Ru4NiSi10 (I4/m)

Ru4NiSi10 was modelled from Co4NiSi10 (I4/m; itself made from CoSi2 by substitution) by replacing Co by Ru.

The geometry is from PBEsol (Quantum ESPRESSO, 45 Ry cutoff) under symmetry constraints. Values from the machine-learned potential MACE-MPA-0 and PBE (VASP) follow a separate relaxation.

Computing times, on virtual CPUs of a shared server
Method | k-points | One run
PBEsol (Quantum ESPRESSO) | 7×7×7 | 5.3 min on 8 CPUs
PBE (VASP) | 7×7×7 | not given
MACE-MPA-0 | n/a | under 1 s on 1 CPU
One run is the wall time to compute the 15-atom cell from scratch, at fixed geometry with those k-points, plus any analysis of its bands, orbitals and charges, which differs between methods.

The cell's proportions changed by 25% as it relaxed. The properties listed below are for a state with no moment on Ni.

Tetragonal, I4/m (No. 87), with a = 8.082 Å, c = 6.377 Å
Si 4d (0, 1/2, 1/4), 16i (0.202, 0.105, 0.290)
Ru 8h (0.084, 0.261, 0)
Ni 2b (0, 0, 1/2)

At 0 K, MACE-MPA-0 finds no imaginary vibration at the zone centre.

Formation energy (eV/atom): PBEsol gives −0.469, MACE-MPA-0 gives −0.405, PBE gives −0.393
Volume per atom (Å³): PBEsol gives 13.88, MACE-MPA-0 gives 14.34, PBE gives 14.25
Bulk modulus (GPa): MACE-MPA-0 gives 173

It has no band gap in PBEsol.